Relaxed structures: O

In pure O at 1.5 GPa, every O atom was replaced by S or Se. Each began in the structure of O, and the atoms and the lattice relaxed at 1.5 GPa within its symmetry.

O (R-3m), at 1.5 GPa, spin-polarized, relaxed in r2SCAN+D3(BJ) (VASP):
{"group": "R-3m", "cell": {"a": 3.094, "c": 10.526}, "sites": [["O", "6c", 0, 0, 0.0581]]}

O (R-3m), at 1.5 GPa, spin-polarized, relaxed in rev-vdW-DF2 (VASP):
{"group": "R-3m", "cell": {"a": 3.134, "c": 10.6}, "sites": [["O", "6c", 0, 0, 0.0582]]}

O (R-3m), at 1.5 GPa, spin-polarized, relaxed in LDA (GPAW):
{"group": "R-3m", "cell": {"a": 2.97, "c": 10.139}, "sites": [["O", "6c", 0, 0, 0.0595]]}

O (R-3m), at 1.5 GPa, spin-polarized, relaxed in SCAN+rVV10 (VASP):
{"group": "R-3m", "cell": {"a": 3.054, "c": 10.437}, "sites": [["O", "6c", 0, 0, 0.0587]]}

S (R-3m), at 1.5 GPa, relaxed in r2SCAN+D3(BJ) (VASP):
{"group": "R-3m", "cell": {"a": 3.122, "c": 14.366}, "sites": [["S", "6c", 0, 0, 0.065]]}

S (R-3m), at 1.5 GPa, relaxed in rev-vdW-DF2 (VASP):
{"group": "R-3m", "cell": {"a": 3.118, "c": 14.279}, "sites": [["S", "6c", 0, 0, 0.0661]]}

S (R-3m), at 1.5 GPa, relaxed in LDA (GPAW):
{"group": "R-3m", "cell": {"a": 3.044, "c": 13.895}, "sites": [["S", "6c", 0, 0, 0.0676]]}

S (R-3m), at 1.5 GPa, relaxed in SCAN+rVV10 (VASP):
{"group": "R-3m", "cell": {"a": 3.125, "c": 14.372}, "sites": [["S", "6c", 0, 0, 0.0649]]}

S (R-3m), at 1.5 GPa, relaxed in optB88-vdW (SIESTA):
{"group": "R-3m", "cell": {"a": 3.144, "c": 14.349}, "sites": [["S", "6c", 0, 0, 0.0672]]}

Se (R-3m), at 1.5 GPa, relaxed in r2SCAN+D3(BJ) (VASP):
{"group": "R-3m", "cell": {"a": 3.373, "c": 14.961}, "sites": [["Se", "6c", 0, 0, 0.072]]}

Se (R-3m), at 1.5 GPa, relaxed in rev-vdW-DF2 (VASP):
{"group": "R-3m", "cell": {"a": 3.376, "c": 14.835}, "sites": [["Se", "6c", 0, 0, 0.0739]]}

Se (R-3m), at 1.5 GPa, relaxed in LDA (GPAW):
{"group": "R-3m", "cell": {"a": 3.288, "c": 14.367}, "sites": [["Se", "6c", 0, 0, 0.0756]]}

Se (R-3m), at 1.5 GPa, relaxed in SCAN+rVV10 (VASP):
{"group": "R-3m", "cell": {"a": 3.377, "c": 14.963}, "sites": [["Se", "6c", 0, 0, 0.0722]]}

Se (R-3m), at 1.5 GPa, relaxed in optB88-vdW (SIESTA):
{"group": "R-3m", "cell": {"a": 3.413, "c": 15.049}, "sites": [["Se", "6c", 0, 0, 0.0742]]}
